CoAg6 (R-3m)

This crystal was derived from CoCu6 (R-3m; itself made from Cu by substitution) by replacing Cu by Ag.

Structure relaxed by PBEsol in the program VASP. Also run on that structure: r2SCAN (VASP). Relaxed separately: the machine-learned potential MACE-MPA-0.

Computing times, on virtual CPUs of a shared AMD EPYC server
Method | k-points | One run
PBEsol (VASP) | 17×17×17 | not given
r2SCAN (VASP) | 17×17×17 | not given
MACE-MPA-0 | n/a | under 1 s on 1 CPU
PBEsol+DMFT (w2dynamics) | 14×14×14 | 15 min on 8 CPUs
One run is the wall time to compute the 7-atom cell from scratch, at fixed geometry with those k-points, plus any analysis of its bands, orbitals and charges, which differs between methods. DMFT's k-points and times are for primitive cells, which can have fewer atoms, and one run covers its bands and all the iterations of its loop.

A machine-learned potential finds that this structure, once disturbed, distorts and gains at least 8 meV per atom. The density of states is a broadened average over interpolated bands, and can be 20% or more from the value at the Fermi level itself. The spins were started parallel, and another order may lie lower.

The crystal is trigonal (R-3m). Its primitive cell in POSCAR format:
CoAg6
1.0
2.8084 0 0
-1.4042 -2.4322 0
0 1.6214 -16.19
Co Ag
1 6
Direct
0 0 0
0.1421 0.2842 0.4264
0.8579 0.7158 0.5736
0.5737 0.1473 0.721
0.2894 0.5788 0.8683
0.7106 0.4212 0.1317
0.4263 0.8527 0.279

At 0 K, MACE-MPA-0 finds it unstable, with imaginary vibration in a supercell of 28 atoms (down to 112i cm⁻¹). In PBEsol it is unstable against its elements.

Property | PBEsol | MACE-MPA-0 | r2SCAN
Formation energy (eV/atom) | 0.151 | 0.156 | n/a
Spin moment per atom (μB) | 0.24 | n/a | 0.27
Volume per atom (Å³) | 15.80 | 17.07 | n/a
Bulk modulus (GPa) | n/a | 92 | n/a
Density of states at E_F (states/eV per atom) | 0.53 | n/a | 0.38

It has no band gap in PBEsol. Dynamical mean-field theory (PBEsol+DMFT in w2dynamics; U = 7.3 eV and J = 0.88 eV on Co d) describes the paramagnet at 600 K. Such results depend on U and J. The paramagnet is a bad metal, in which d electrons of Co scatter too strongly to form quasiparticles, so it has no mass enhancement. It has unscreened d moments of up to 1.8 μB.